Relaxed structures: In2Al4PAs5

In In2Al4PAs5, one Al atom in 12 (next to 2 Al, 3 As and 3 P) was replaced by Be, Si or Zn. All runs used one cell of 36 atoms, in which the atoms and the lattice relaxed.

In2Al4PAs5 (P3m1), relaxed in PBEsol (VASP):
{"group": "P3m1", "cell": {"a": 3.785, "c": 18.659}, "sites": [["Al", "1b", "1/3", "2/3", 0.1841], ["Al", "1b", "1/3", "2/3", 0.3349], ["Al", "1b", "1/3", "2/3", 0.4926], ["Al", "1b", "1/3", "2/3", 0.6516], ["As", "1a", 0, 0, 0.5711], ["As", "1a", 0, 0, 0.918], ["As", "1c", "2/3", "1/3", 0.1089], ["As", "1c", "2/3", "1/3", 0.4141], ["As", "1c", "2/3", "1/3", 0.7272], ["In", "1b", "1/3", "2/3", 0.0128], ["In", "1b", "1/3", "2/3", 0.8235], ["P", "1a", 0, 0, 0.2613]]}

Be substituting for Al (next to 2 Al, 3 As and 3 P) in In2Al4PAs5 (P3m1), 1 in 12, relaxed in PBEsol (VASP):
{"group": "P31m", "cell": {"a": 6.552, "c": 18.475}, "sites": [["Al", "1a", 0, 0, 0.3511], ["Al", "1a", 0, 0, 0.5127], ["Al", "1a", 0, 0, 0.8071], ["Al", "2b", "1/3", "2/3", 0.3503], ["Al", "2b", "1/3", "2/3", 0.5106], ["Al", "2b", "1/3", "2/3", 0.6648], ["Al", "2b", "1/3", "2/3", 0.8137], ["As", "3c", 0, 0.333, 0.0812], ["As", "3c", 0, 0.3333, 0.4317], ["As", "3c", 0, 0.6669, 0.2741], ["As", "3c", 0, 0.6695, 0.8884], ["As", "3c", 0, 0.6739, 0.5897], ["Be", "1a", 0, 0, 0.6646], ["In", "1a", 0, 0, 0.1769], ["In", "1a", 0, 0, 0.9846], ["In", "2b", "1/3", "2/3", 0.1767], ["In", "2b", "1/3", "2/3", 0.9851], ["P", "3c", 0, 0.3293, 0.735]]}

Si substituting for Al (next to 2 Al, 3 As and 3 P) in In2Al4PAs5 (P3m1), 1 in 12, relaxed in PBEsol (VASP):
{"group": "P31m", "cell": {"a": 6.541, "c": 18.719}, "sites": [["Al", "1a", 0, 0, 0.3482], ["Al", "1a", 0, 0, 0.5051], ["Al", "1a", 0, 0, 0.8176], ["Al", "2b", "1/3", "2/3", 0.3479], ["Al", "2b", "1/3", "2/3", 0.5073], ["Al", "2b", "1/3", "2/3", 0.665], ["Al", "2b", "1/3", "2/3", 0.8163], ["As", "3c", 0, 0.3332, 0.0819], ["As", "3c", 0, 0.3365, 0.4293], ["As", "3c", 0, 0.6641, 0.8905], ["As", "3c", 0, 0.6678, 0.273], ["As", "3c", 0, 0.6731, 0.5872], ["In", "1a", 0, 0, 0.1762], ["In", "1a", 0, 0, 0.9871], ["In", "2b", "1/3", "2/3", 0.1765], ["In", "2b", "1/3", "2/3", 0.9876], ["P", "3c", 0, 0.3261, 0.7377], ["Si", "1a", 0, 0, 0.666]]}

Zn substituting for Al (next to 2 Al, 3 As and 3 P) in In2Al4PAs5 (P3m1), 1 in 12, relaxed in PBEsol (VASP):
{"group": "P31m", "cell": {"a": 6.567, "c": 18.596}, "sites": [["Al", "1a", 0, 0, 0.3496], ["Al", "1a", 0, 0, 0.5119], ["Al", "1a", 0, 0, 0.8101], ["Al", "2b", "1/3", "2/3", 0.3489], ["Al", "2b", "1/3", "2/3", 0.5076], ["Al", "2b", "1/3", "2/3", 0.665], ["Al", "2b", "1/3", "2/3", 0.8156], ["As", "3c", 0, 0.3314, 0.429], ["As", "3c", 0, 0.3333, 0.0819], ["As", "3c", 0, 0.6634, 0.585], ["As", "3c", 0, 0.6663, 0.2732], ["As", "3c", 0, 0.6703, 0.8911], ["In", "1a", 0, 0, 0.1768], ["In", "1a", 0, 0, 0.9865], ["In", "2b", "1/3", "2/3", 0.1765], ["In", "2b", "1/3", "2/3", 0.9865], ["P", "3c", 0, 0.3394, 0.7396], ["Zn", "1a", 0, 0, 0.665]]}
